Relaxed structures: SrMgAg2Ga2

In SrMgAg2Ga2, every Ag atom was replaced by Li, Zn or In. Each began in the structure of SrMgAg2Ga2, and the atoms and the lattice relaxed within its symmetry.

SrMgAg2Ga2 (P-3m1), relaxed in PBEsol (GPAW):
{"group": "P-3m1", "cell": {"a": 4.503, "c": 7.31}, "sites": [["Ag", "2d", "1/3", "2/3", 0.3255], ["Ga", "2d", "1/3", "2/3", 0.7082], ["Mg", "1b", 0, 0, 0.5], ["Sr", "1a", 0, 0, 0]]}

SrMgLi2Ga2 (P-3m1), relaxed in PBEsol (GPAW):
{"group": "P-3m1", "cell": {"a": 4.564, "c": 7.301}, "sites": [["Ga", "2d", "1/3", "2/3", 0.6991], ["Li", "2d", "1/3", "2/3", 0.3299], ["Mg", "1b", 0, 0, 0.5], ["Sr", "1a", 0, 0, 0]]}

SrMgZn2Ga2 (P-3m1), relaxed in PBEsol (GPAW):
{"group": "P-3m1", "cell": {"a": 4.366, "c": 7.372}, "sites": [["Ga", "2d", "1/3", "2/3", 0.7126], ["Mg", "1b", 0, 0, 0.5], ["Sr", "1a", 0, 0, 0], ["Zn", "2d", "1/3", "2/3", 0.3071]]}

SrMgIn2Ga2 (P-3m1), relaxed in PBEsol (GPAW):
{"group": "P-3m1", "cell": {"a": 4.8, "c": 7.109}, "sites": [["Ga", "2d", "1/3", "2/3", 0.7157], ["In", "2d", "1/3", "2/3", 0.2944], ["Mg", "1b", 0, 0, 0.5], ["Sr", "1a", 0, 0, 0]]}

SrMgZn2Ga2 (P-3m1), held on the lattice of SrMgAg2Ga2, relaxed in r2SCAN (VASP):
{"group": "P-3m1", "cell": {"a": 4.524, "c": 7.419}, "sites": [["Ga", "2d", "1/3", "2/3", 0.7077], ["Mg", "1b", 0, 0, 0.5], ["Sr", "1a", 0, 0, 0], ["Zn", "2d", "1/3", "2/3", 0.3095]]}

SrMgZn2Ga2 (P-3m1), held on the lattice of SrMgAg2Ga2, relaxed in PBEsol (GPAW):
{"group": "P-3m1", "cell": {"a": 4.503, "c": 7.31}, "sites": [["Ga", "2d", "1/3", "2/3", 0.7089], ["Mg", "1b", 0, 0, 0.5], ["Sr", "1a", 0, 0, 0], ["Zn", "2d", "1/3", "2/3", 0.3068]]}
